Orthorhombic Ti5TaO10 from first principles

Ti5TaO10 was modelled from Ti5VO10 (Amm2; itself made from Ti3O5 by substitution) by replacing V by Ta.

Structure relaxed by PBEsol in a DFT program. Relaxed separately: the machine-learned potential MACE-MPA-0.

Computing times, on virtual CPUs of a shared Intel Xeon (Granite Rapids) server
Method | k-points | One run
PBEsol | 3×9×9 | 1.8 min on 2 CPUs
r2SCAN | 3×9×9 | 96 s on 1 CPU
MACE-MPA-0 | n/a | under 1 s on 1 CPU
One run is the wall time to compute the 16-atom cell from scratch, at fixed geometry with those k-points, plus any analysis of its bands, orbitals and charges, which differs between methods.

The density of states is a broadened average over interpolated bands, and can be 20% or more from the value at the Fermi level itself.

data_Ti5TaO10
_symmetry_space_group_name_H-M 'Amm2'
_symmetry_Int_Tables_number 38
_cell_length_a 9.97
_cell_length_b 3.805
_cell_length_c 9.712
_cell_angle_alpha 90
_cell_angle_beta 90
_cell_angle_gamma 90
loop_
_atom_site_label
_atom_site_fract_x
_atom_site_fract_y
_atom_site_fract_z
O1 0.5 0 0.2482
O2 0 0 0.7577
O3 0.3752 0 0.5398
O4 0.1316 0 0.4569
O5 0.1688 0 0.1763
O6 0.3335 0 0.8272
Ti1 0.5 0 0.6903
Ti2 0.2192 0 0.6441
Ti3 0.3013 0 0.3514
Ta1 0 0 0.3126

Formation energy (eV/atom): PBEsol gives −2.914
Volume per atom (Å³): PBEsol gives 11.51, MACE-MPA-0 gives 11.83
Density of states within 0.4 eV of E_F (states/eV per atom): PBEsol gives 0.47

It has no band gap in PBEsol, and the states at the Fermi level are mainly Ti d.

At 0 K, MACE-MPA-0 finds it unstable, with imaginary vibration at the zone centre (down to 90i cm⁻¹).